Relaxed structures: Ba

The crystal structure of Ba was changed from bcc to Cmcm, hcp or fcc. The composition was held, and the atoms and the lattice relaxed within each structure's symmetry.

Ba (Im-3m), relaxed in optB86b-vdW (VASP):
{"group": "Im-3m", "cell": {"a": 4.887}, "sites": [["Ba", "2a", 0, 0, 0]]}

Ba (Im-3m), relaxed in LAK (VASP):
{"group": "Im-3m", "cell": {"a": 5.148}, "sites": [["Ba", "2a", 0, 0, 0]]}

Ba (I4/mmm), relaxed in PBEsol (GPAW):
{"group": "I4/mmm", "cell": {"a": 4.906, "c": 4.867}, "sites": [["Ba", "2a", 0, 0, 0]]}

Ba (Fm-3m), relaxed in PBEsol (GPAW):
{"group": "Fm-3m", "cell": {"a": 6.173}, "sites": [["Ba", "4a", 0, 0, 0]]}

Ba (Fm-3m), relaxed in optB86b-vdW (VASP):
{"group": "Fm-3m", "cell": {"a": 6.164}, "sites": [["Ba", "4a", 0, 0, 0]]}

Ba (Fm-3m), relaxed in LAK (VASP):
{"group": "Fm-3m", "cell": {"a": 6.528}, "sites": [["Ba", "4a", 0, 0, 0]]}
